Relaxed structures: In2BiF

The amount of Se in In2BiF was varied, by putting it in place of one Bi atom in cells of 32 and 16 atoms. In each cell the atoms and the lattice relaxed.

In2BiF (P4/nmm), relaxed in PBE+D3(BJ) (GPAW):
{"group": "P4/nmm", "origin": 2, "cell": {"a": 4.065, "c": 12.274}, "sites": [["Bi", "2c", 0.25, 0.25, 0.3219], ["F", "2a", 0.25, 0.75, 0], ["In", "2c", 0.25, 0.25, 0.5773], ["In", "2c", 0.25, 0.25, 0.8857]]}

Se substituting for Bi in In2BiF (P4/nmm), 12.5% Se, relaxed in PBE+D3(BJ) (GPAW):
{"group": "I4mm", "cell": {"a": 8.16, "c": 24.112}, "sites": [["Bi", "2a", 0, 0, 0.9038], ["Bi", "4b", 0, 0.5, 0.4041], ["Bi", "8c", 0.2434, 0.2434, 0.7238], ["F", "8d", 0, 0.2486, 0.5649], ["F", "8d", 0, 0.2498, 0.0616], ["In", "2a", 0, 0, 0.1181], ["In", "2a", 0, 0, 0.2608], ["In", "2a", 0, 0, 0.623], ["In", "2a", 0, 0, 0.7774], ["In", "4b", 0, 0.5, 0.1216], ["In", "4b", 0, 0.5, 0.2726], ["In", "8c", 0.2456, 0.2456, 0.5054], ["In", "8c", 0.2461, 0.2461, 0.3545], ["Se", "2a", 0, 0, 0.38]]}

Se substituting for Bi in In2BiF (P4/nmm), 25% Se, relaxed in PBE+D3(BJ) (GPAW):
16
Lattice="-4.0877 0 -4.0877 4.0877 0 -4.0877 0 -11.9998 0" pbc="T T T"
F 0 -11.991 -6.641
F -2.042 -11.991 -4.599
F 2.042 -11.991 -4.599
Se 0 -7.708 -4.599
In 0 -4.962 -4.599
In 0 -1.385 -4.599
F 0 -11.991 -2.557
In -2.044 -10.618 -2.555
In 2.044 -10.618 -2.555
In -2.044 -7.124 -2.555
In 2.044 -7.124 -2.555
Bi -2.044 -3.897 -2.555
Bi 2.044 -3.897 -2.555
Bi 0 -8.225 -0.511
In 0 -5.065 -0.511
In 0 -1.411 -0.511
